Relaxed structures: MgZn3O4

In strained MgZn3O4, one O atom in 16 was replaced by N, F or Cl. All runs used one cell of 32 atoms, in which the atoms and the lattice normal to the strained plane relaxed.

MgZn3O4 (I222), under -1.5% of biaxial strain in the (100) plane, relaxed in PBE:
{"group": "I222", "cell": {"a": 4.545, "b": 4.713, "c": 9.087}, "sites": [["Mg", "2a", 0, 0, 0], ["O", "8k", 0.2485, 0.2483, 0.1242], ["Zn", "2c", 0, 0, 0.5], ["Zn", "4j", 0, 0.5, 0.2496]]}

N substituting for O in MgZn3O4 (I222), under -1.5% of biaxial strain in the (100) plane, 1 in 16, spin-polarized, relaxed in PBE:
32
Lattice="0.007 -4.5438 4.7173 -0.007 -4.5457 -4.7191 9.0874 -4.5448 0.0125" pbc="T T T"
O 5.668 -7.949 -3.523
O 3.394 -5.706 -3.537
Zn 6.815 -9.093 -2.352
Mg 4.546 -6.812 -2.357
Zn 2.267 -4.555 -2.361
Zn 9.079 -11.358 -2.347
O 5.662 -10.233 -1.179
O 3.402 -7.955 -1.205
O 7.961 -7.953 -1.176
O 1.122 -5.675 -1.169
O 5.691 -5.686 -1.177
O 3.403 -3.419 -1.172
Zn 6.809 -11.357 0.01
Mg 0.017 -9.084 0.002
Zn 4.548 -9.055 0.026
Mg 9.075 -9.088 0.008
Zn 2.281 -6.818 -0.01
Zn 6.809 -6.834 0.031
Zn 4.552 -4.547 0.01
Zn 2.263 -2.281 0.005
O 7.956 -10.22 1.193
O 1.143 -7.955 1.174
N 5.709 -7.986 1.156
O 3.414 -5.691 1.187
O 7.975 -5.661 1.181
O 1.112 -3.421 1.171
Zn 6.816 -9.048 2.367
Zn 0.012 -6.813 2.354
Mg 4.521 -6.811 2.387
Zn 2.262 -4.542 2.35
O 1.136 -5.677 3.544
O 7.978 -7.955 3.577

F substituting for O in MgZn3O4 (I222), under -1.5% of biaxial strain in the (100) plane, 1 in 16, relaxed in PBE:
32
Lattice="0.0034 -4.5444 4.7896 -0.0034 -4.5452 -4.7902 9.0874 -4.5448 0.0062" pbc="T T T"
O 5.663 -7.94 -3.574
O 3.411 -5.683 -3.576
Zn 6.811 -9.08 -2.402
Zn 0.009 -6.812 -2.392
Mg 4.535 -6.815 -2.398
Zn 2.26 -4.543 -2.378
O 5.674 -10.244 -1.214
O 7.961 -7.973 -1.191
O 3.403 -7.933 -1.216
O 1.125 -5.673 -1.188
O 5.651 -5.685 -1.2
O 3.415 -3.402 -1.197
Zn 4.391 -9.219 -0.135
Zn 6.939 -6.707 -0.109
Zn 6.802 -11.366 0.016
Mg 0.036 -9.067 0.023
Zn 2.273 -6.799 0
Mg 0.001 -4.551 -0.006
Zn 4.53 -4.528 0.023
Zn 2.25 -2.288 0.007
O 7.957 -10.215 1.19
O 1.152 -7.951 1.198
O 3.422 -5.692 1.213
O 7.962 -5.669 1.193
O 1.112 -3.42 1.185
F 5.638 -7.914 1.25
Zn 0.036 -6.823 2.389
Mg 4.496 -6.793 2.43
Zn 2.243 -4.543 2.378
Zn 6.961 -9.202 2.521
O 7.974 -7.951 3.626
O 1.128 -5.667 3.61

Cl substituting for O in MgZn3O4 (I222), under -1.5% of biaxial strain in the (100) plane, 1 in 16, relaxed in PBE:
32
Lattice="0.0045 -4.5442 4.8784 -0.0045 -4.5454 -4.8794 9.0874 -4.5448 0.0081" pbc="T T T"
O 5.663 -7.947 -3.642
O 3.367 -5.739 -3.635
Zn 9.074 -11.33 -2.421
Zn 6.802 -9.087 -2.446
Mg 4.545 -6.821 -2.443
Zn 2.268 -4.572 -2.408
O 8 -7.989 -1.253
O 3.366 -7.925 -1.272
O 5.646 -10.234 -1.223
O 1.121 -5.679 -1.211
O 5.67 -5.689 -1.226
O 3.369 -3.422 -1.174
Zn 4.248 -9.276 -0.179
Zn 7.092 -6.612 -0.199
Zn 6.789 -11.371 0.012
Mg 9.07 -9.125 -0.011
Mg 0.095 -9.028 0.038
Zn 2.289 -6.772 -0.013
Zn 4.549 -4.533 0.016
Zn 2.189 -2.319 0.034
O 7.999 -10.279 1.209
Cl 5.71 -7.975 1.206
O 1.23 -7.948 1.223
O 3.375 -5.631 1.226
O 8.008 -5.611 1.213
O 1.032 -3.419 1.205
Zn 0.096 -6.853 2.42
Zn 2.177 -4.498 2.404
Zn 7.113 -9.296 2.649
Mg 4.301 -6.654 2.606
O 8.012 -7.94 3.728
O 1.134 -5.663 3.678
